Relaxed structures: Mn2N

One point defect at a time was put into Mn2N: Mn vacancy; O interstitial. The perfect cell has 27 atoms. Its lattice was held, and the atoms relaxed.

Mn2N (P-31m), spin-polarized, relaxed in PBEsol:
{"group": "P-31m", "cell": {"a": 4.709, "c": 4.326}, "sites": [["Mn", "6k", 0, 0.3362, 0.246], ["N", "1a", 0, 0, 0], ["N", "2d", "1/3", "2/3", 0.5]]}

A neutral Mn vacancy in Mn2N (P-31m), 27-atom cell, spin-polarized, relaxed in PBEsol:
26
Lattice="4.7092 0 4.3258 -2.3546 4.0783 4.3258 -2.3546 -4.0783 4.3258" pbc="T T T"
Mn 3.074 0 3.207
Mn -1.565 -2.738 3.281
Mn 0.818 -1.382 3.264
Mn -1.564 0 3.265
Mn 0.818 1.382 3.264
Mn -1.565 2.738 3.281
N 0.025 0 4.314
N 4.639 0 4.274
Mn -0.778 -1.396 5.391
Mn 1.587 0 5.414
Mn -0.778 1.396 5.391
N 0.016 -2.707 6.507
N -2.351 -1.375 6.491
N 2.358 -1.368 6.514
N -2.351 1.375 6.491
N 2.358 1.368 6.514
N 0.016 2.707 6.507
Mn -1.536 0 7.513
Mn 0.795 -1.382 7.601
Mn 0.795 1.382 7.601
N -0.032 0 8.646
Mn 1.557 -2.73 9.701
Mn -0.814 -1.378 9.73
Mn 1.572 0 9.724
Mn -0.814 1.378 9.73
Mn 1.557 2.73 9.701

A neutral Mn vacancy in Mn2N (P-31m), 27-atom cell, spin-polarized, relaxed in r2SCAN (doubtful):
26
Lattice="4.8636 0 4.3722 -2.4318 4.212 4.3722 -2.4318 -4.212 4.3722" pbc="T T T"
Mn -1.601 -2.843 3.293
Mn 0.829 -1.417 3.292
Mn -1.622 0 3.294
Mn 3.158 0 3.276
Mn 0.829 1.417 3.292
Mn -1.601 2.843 3.293
N -0.016 0 4.373
Mn -0.783 -1.464 5.427
Mn -0.783 1.464 5.427
Mn 1.623 0 5.451
N -2.424 -1.451 6.516
N -2.424 1.451 6.516
N 0.039 -2.785 6.633
N 2.433 -1.402 6.594
N 2.433 1.402 6.594
N 0.039 2.785 6.633
Mn -1.596 0 7.58
Mn 0.818 -1.407 7.699
Mn 0.818 1.407 7.699
N -0.047 0 8.77
Mn 1.594 -2.836 9.786
Mn 1.648 0 9.825
Mn 1.594 2.836 9.786
Mn -0.837 -1.411 9.852
Mn -0.837 1.411 9.852
N -0.057 0 13.06
